Relaxed structures: BeAg2SnTe3Se

In BeAg2SnTe3Se, every Sn atom was replaced by Ge, Hf or Pb. Each began in the structure of BeAg2SnTe3Se, and the atoms and the lattice relaxed within its symmetry.

BeAg2SnTe3Se (P1), relaxed in r2SCAN (our DFT code):
8
Lattice="-3.0531 3.1503 5.8462 3.1676 -3.1548 5.9098 3.0527 3.1544 -5.8485" pbc="T T T"
Te 1.671 1.737 -1.307
Ag 0.05 6.233 0.039
Be 3.016 3.247 0.107
Se 1.696 4.544 1.35
Ag 3.107 -0.092 2.879
Sn 0.102 3.197 2.91
Te 1.477 1.426 4.556
Te 1.492 -1.385 7.215

BeAg2SnTe3Se (P1), relaxed in PBE0 (VASP):
8
Lattice="-3.0547 3.149 5.8148 3.1724 -3.1577 5.882 3.0521 3.155 -5.8194" pbc="T T T"
Te 1.687 1.736 -1.306
Ag 0.056 6.229 0.028
Be 3.017 3.242 0.108
Se 1.69 4.523 1.353
Ag 3.111 -0.084 2.871
Sn 0.096 3.192 2.894
Te 1.458 1.43 4.533
Te 1.502 -1.373 7.175

BeAg2GeTe3Se (P1), relaxed in PBEsol (our DFT code):
8
Lattice="-2.9679 3.0753 5.6497 3.0863 -3.0661 5.7077 2.9665 3.0648 -5.6446" pbc="T T T"
Te 1.653 1.614 -1.293
Be 2.917 3.156 0.104
Ag 0.028 6.039 0.066
Se 1.598 4.406 1.368
Ag 3.051 -0.071 2.78
Ge 0.105 3.13 2.812
Te 1.392 1.443 4.345
Te 1.534 -1.285 6.994

BeAg2HfTe3Se (P1), relaxed in PBEsol (our DFT code):
8
Lattice="-3.0233 3.0141 5.989 3.0357 -3.0077 5.9967 3.0461 3.03 -5.9862" pbc="T T T"
Te 1.693 1.627 -1.374
Ag 0.028 -0.016 0.096
Se 1.682 4.353 1.328
Hf 0.13 3.116 2.894
Ag 2.948 -0.125 2.961
Te 1.394 1.416 4.607
Be -0.054 0.077 6.033
Te 1.36 -1.335 7.446

BeAg2HfTe3Se (P1), relaxed in PBE0 (VASP):
8
Lattice="-3.0484 3.0859 5.9468 3.1123 -3.1051 5.9937 3.0707 3.127 -5.9571" pbc="T T T"
Te 1.745 1.695 -1.376
Se 1.69 4.42 1.363
Ag 3.036 -0.104 2.949
Hf 0.125 3.169 2.899
Te 1.393 1.445 4.595
Be -0.037 0.066 6.029
Ag -3 3.055 6
Te 1.436 -1.346 7.408

BeAg2HfTe3Se (P1), relaxed in HSE06 (our DFT code):
8
Lattice="-3.0469 3.0919 5.97 3.1201 -3.1039 6.0181 3.073 3.1295 -5.9766" pbc="T T T"
Te 1.747 1.701 -1.374
Se 1.702 4.434 1.371
Hf 0.127 3.176 2.911
Ag 3.046 -0.102 2.965
Te 1.4 1.447 4.616
Ag -3.002 3.057 6.021
Be -0.033 0.069 6.053
Te 1.44 -1.343 7.434

BeAg2PbTe3Se (P1), relaxed in PBEsol (our DFT code):
8
Lattice="-3.0167 3.1008 5.9838 3.108 -3.0915 6.0301 3.0307 3.1054 -5.9791" pbc="T T T"
Te 1.579 1.773 -1.277
Ag 0.049 6.145 0.037
Te 4.417 1.677 1.345
Ag 3.061 -0.097 2.928
Pb 0.12 3.148 2.984
Te 1.543 1.316 4.718
Be -0.058 0.11 6.086
Se -1.284 1.482 7.295

BeAg2PbTe3Se (P1), relaxed in HSE06 (our DFT code):
8
Lattice="-3.0695 3.1596 5.9443 3.1802 -3.1656 6.0073 3.0705 3.1666 -5.9476" pbc="T T T"
Te 1.655 1.786 -1.292
Ag 0.052 6.254 0.025
Te 4.526 1.756 1.344
Ag 3.128 -0.092 2.922
Pb 0.101 3.196 2.969
Te 1.511 1.376 4.671
Be -0.047 0.101 6.059
Se -1.327 1.428 7.286

BeAg2GeTe3Se (P1), held on the lattice of BeAg2SnTe3Se, relaxed in r2SCAN (our DFT code):
8
Lattice="-3.0534 3.1502 5.8456 3.1681 -3.1552 5.9096 3.0526 3.1545 -5.8482" pbc="T T T"
Te 1.738 1.647 -1.373
Ag 0.05 6.213 0.038
Be 3.002 3.238 0.111
Se 1.619 4.466 1.427
Ag 3.119 -0.062 2.901
Ge 0.101 3.202 2.897
Te 1.391 1.513 4.489
Te 1.591 -1.311 7.258

BeAg2GeTe3Se (P1), held on the lattice of BeAg2SnTe3Se, relaxed in PBEsol (our DFT code):
8
Lattice="-3.0122 3.0971 5.8433 3.1139 -3.0973 5.8989 3.0132 3.0985 -5.8435" pbc="T T T"
Te 1.68 1.63 -1.359
Ag 0.049 6.104 0.046
Be 2.958 3.183 0.104
Se 1.611 4.435 1.414
Ag 3.068 -0.063 2.888
Ge 0.1 3.151 2.899
Te 1.4 1.467 4.494
Te 1.545 -1.32 7.239

BeAg2GeTe3Se (P1), held on the lattice of BeAg2SnTe3Se, relaxed in HSE06 (our DFT code):
8
Lattice="-3.0554 3.1538 5.8318 3.1742 -3.1602 5.8985 3.054 3.1588 -5.8352" pbc="T T T"
Te 1.761 1.645 -1.372
Ag 0.049 6.22 0.027
Be 3.008 3.237 0.112
Se 1.616 4.452 1.43
Ag 3.128 -0.057 2.907
Ge 0.098 3.203 2.889
Te 1.371 1.519 4.477
Te 1.599 -1.294 7.243
